Relaxed structures: RuCo3NiSi10

Hydrostatic pressure was applied to RuCo3NiSi10. The atoms and the lattice relaxed at each pressure.

RuCo3NiSi10 (Cm), at 4 GPa, relaxed in r2SCAN (doubtful: the cells may differ in a second way, such as a distortion that only some of them made, so their differences needn't come from the stated change):
{"group": "Cm", "cell": {"a": 12.349, "b": 3.738, "c": 9.243, "beta": 116.12}, "sites": [["Co", "2a", 0.0096, 0, 0.0094], ["Co", "2a", 0.0893, 0.5, 0.3931], ["Co", "2a", 0.2977, 0.5, 0.1929], ["Ni", "2a", 0.2114, 0, 0.7933], ["Ru", "2a", 0.3915, 0, 0.6113], ["Si", "2a", 0.0129, 0, 0.7649], ["Si", "2a", 0.0998, 0.5, 0.6459], ["Si", "2a", 0.1024, 0.5, 0.1553], ["Si", "2a", 0.1786, 0, 0.525], ["Si", "2a", 0.2049, 0, 0.0515], ["Si", "2a", 0.2876, 0.5, 0.4331], ["Si", "2a", 0.307, 0.5, 0.9532], ["Si", "2a", 0.3926, 0, 0.3425], ["Si", "2a", 0.418, 0, 0.8808], ["Si", "2a", 0.4966, 0.5, 0.2476]]}

RuCo3NiSi10 (Cm), at 4 GPa, relaxed in PBEsol (doubtful: the cells may differ in a second way, such as a distortion that only some of them made, so their differences needn't come from the stated change):
{"group": "Cm", "cell": {"a": 12.365, "b": 3.74, "c": 9.235, "beta": 116.46}, "sites": [["Co", "2a", 0.0089, 0, 0.0092], ["Co", "2a", 0.0901, 0.5, 0.3936], ["Co", "2a", 0.2977, 0.5, 0.1926], ["Ni", "2a", 0.2103, 0, 0.7946], ["Ru", "2a", 0.3928, 0, 0.61], ["Si", "2a", 0.012, 0, 0.7643], ["Si", "2a", 0.1007, 0.5, 0.6468], ["Si", "2a", 0.1025, 0.5, 0.1551], ["Si", "2a", 0.1804, 0, 0.5273], ["Si", "2a", 0.2042, 0, 0.0514], ["Si", "2a", 0.2883, 0.5, 0.4338], ["Si", "2a", 0.3062, 0.5, 0.9523], ["Si", "2a", 0.3931, 0, 0.3422], ["Si", "2a", 0.4162, 0, 0.8788], ["Si", "2a", 0.4967, 0.5, 0.2479]]}

RuCo3NiSi10 (Cm), at 8 GPa, relaxed in r2SCAN (doubtful: the cells may differ in a second way, such as a distortion that only some of them made, so their differences needn't come from the stated change):
{"group": "Cm", "cell": {"a": 12.266, "b": 3.716, "c": 9.182, "beta": 116.01}, "sites": [["Co", "2a", 0.0097, 0, 0.0094], ["Co", "2a", 0.0892, 0.5, 0.3932], ["Co", "2a", 0.2977, 0.5, 0.1929], ["Ni", "2a", 0.2118, 0, 0.793], ["Ru", "2a", 0.3913, 0, 0.6115], ["Si", "2a", 0.0133, 0, 0.765], ["Si", "2a", 0.0999, 0.5, 0.6463], ["Si", "2a", 0.1024, 0.5, 0.1553], ["Si", "2a", 0.1782, 0, 0.5248], ["Si", "2a", 0.205, 0, 0.0513], ["Si", "2a", 0.2875, 0.5, 0.4332], ["Si", "2a", 0.3068, 0.5, 0.9528], ["Si", "2a", 0.3923, 0, 0.3425], ["Si", "2a", 0.4183, 0, 0.8813], ["Si", "2a", 0.4965, 0.5, 0.2476]]}

RuCo3NiSi10 (Cm), at 8 GPa, relaxed in PBEsol (doubtful: the cells may differ in a second way, such as a distortion that only some of them made, so their differences needn't come from the stated change):
{"group": "Cm", "cell": {"a": 12.266, "b": 3.716, "c": 9.173, "beta": 116.19}, "sites": [["Co", "2a", 0.0094, 0, 0.0093], ["Co", "2a", 0.0895, 0.5, 0.3934], ["Co", "2a", 0.2977, 0.5, 0.1927], ["Ni", "2a", 0.2112, 0, 0.7936], ["Ru", "2a", 0.392, 0, 0.6108], ["Si", "2a", 0.0125, 0, 0.7644], ["Si", "2a", 0.1005, 0.5, 0.6469], ["Si", "2a", 0.1026, 0.5, 0.1554], ["Si", "2a", 0.1792, 0, 0.526], ["Si", "2a", 0.2047, 0, 0.051], ["Si", "2a", 0.288, 0.5, 0.4341], ["Si", "2a", 0.3063, 0.5, 0.952], ["Si", "2a", 0.3926, 0, 0.3424], ["Si", "2a", 0.4173, 0, 0.8803], ["Si", "2a", 0.4965, 0.5, 0.2477]]}

RuCo3NiSi10 (Cm), at 12 GPa, relaxed in r2SCAN:
{"group": "Cm", "cell": {"a": 12.385, "b": 3.695, "c": 9.18, "beta": 118.25}, "sites": [["Co", "2a", 0.2038, 0, 0.8087], ["Co", "2a", 0.405, 0, 0.6017], ["Co", "2a", 0.4974, 0.5, 0.9933], ["Ni", "2a", 0.2943, 0.5, 0.1965], ["Ru", "2a", 0.0991, 0.5, 0.3994], ["Si", "2a", 0.0024, 0, 0.7499], ["Si", "2a", 0.0936, 0.5, 0.1367], ["Si", "2a", 0.1049, 0.5, 0.6638], ["Si", "2a", 0.1955, 0, 0.0468], ["Si", "2a", 0.2121, 0, 0.5689], ["Si", "2a", 0.3013, 0.5, 0.949], ["Si", "2a", 0.3083, 0.5, 0.4571], ["Si", "2a", 0.3922, 0, 0.348], ["Si", "2a", 0.4003, 0, 0.8474], ["Si", "2a", 0.4897, 0.5, 0.2328]]}

RuCo3NiSi10 (Cm), at 12 GPa, relaxed in PBEsol:
{"group": "Cm", "cell": {"a": 12.381, "b": 3.693, "c": 9.175, "beta": 118.41}, "sites": [["Co", "2a", 0.0026, 0, 0.007], ["Co", "2a", 0.0953, 0.5, 0.3981], ["Co", "2a", 0.2964, 0.5, 0.1912], ["Ni", "2a", 0.2053, 0, 0.8033], ["Ru", "2a", 0.4007, 0, 0.6008], ["Si", "2a", 0.0098, 0, 0.7669], ["Si", "2a", 0.1, 0.5, 0.1527], ["Si", "2a", 0.1071, 0.5, 0.6511], ["Si", "2a", 0.1919, 0, 0.5433], ["Si", "2a", 0.1987, 0, 0.0509], ["Si", "2a", 0.2886, 0.5, 0.4316], ["Si", "2a", 0.3043, 0.5, 0.9529], ["Si", "2a", 0.3957, 0, 0.3371], ["Si", "2a", 0.4059, 0, 0.8631], ["Si", "2a", 0.4977, 0.5, 0.2502]]}
